Hf2PdZn (Fm-3m)

Hf2PdZn was modelled from Sc2IrZn (Fm-3m) by replacing Ir by Pd, then replacing Sc by Hf.

How was it computed?
We optimised the atoms and lattice with plane-wave PBEsol in VASP, keeping the symmetry. For comparison we relaxed it with the machine-learned potential PET-MAD-S 1.6 and r2SCAN (GPAW).

Computing times, on virtual CPUs of a shared Intel Xeon server
Method | k-points | One run
PBEsol (VASP) | 10×10×10 | not given
r2SCAN (GPAW) | 10×10×10 | 2.7 min on 4 CPUs
PET-MAD-S 1.6 | n/a | under 1 s on 1 CPU
One run is the wall time to compute the 4-atom cell from scratch, at fixed geometry with those k-points, plus any analysis of its bands, orbitals and charges, which differs between methods.

A machine-learned potential finds that this structure, once disturbed, distorts and gains at least 31 meV per atom. PBEsol: This metal's shear constants change too much with the k-mesh or smearing to give. The density of states is a broadened average over interpolated bands, and can be 20% or more from the value at the Fermi level itself.

Where are the atoms?
The crystal is cubic (Fm-3m). Its primitive cell in JSON:
{"lattice_angstrom": [[0.0, 3.2764, 3.2764], [3.2764, 0.0, 3.2764], [3.2764, 3.2764, 0.0]], "species": ["Hf", "Hf", "Zn", "Pd"], "fractional": [[0.25, 0.25, 0.25], [0.75, 0.75, 0.75], [0.0, 0.0, 0.0], [0.5, 0.5, 0.5]]}

What does the calculation predict?
Formation energy (eV/atom): PBEsol gives −0.353, PET-MAD-S 1.6 gives −0.348
Volume per atom (Å³): PBEsol gives 17.59, PET-MAD-S 1.6 gives 17.79, r2SCAN gives 18.11
Bulk modulus (GPa): PBEsol gives 145, r2SCAN gives 142
Density of states at E_F (states/eV per atom): PBEsol gives 1.23, r2SCAN gives 1.20

It has no band gap in PBEsol, and the states at the Fermi level are mainly Hf d and Pd d.

What is known of its stability?
At 0 K, PBEsol finds no imaginary vibration at the zone centre, though PET-MAD-S 1.6 finds it unstable against strain.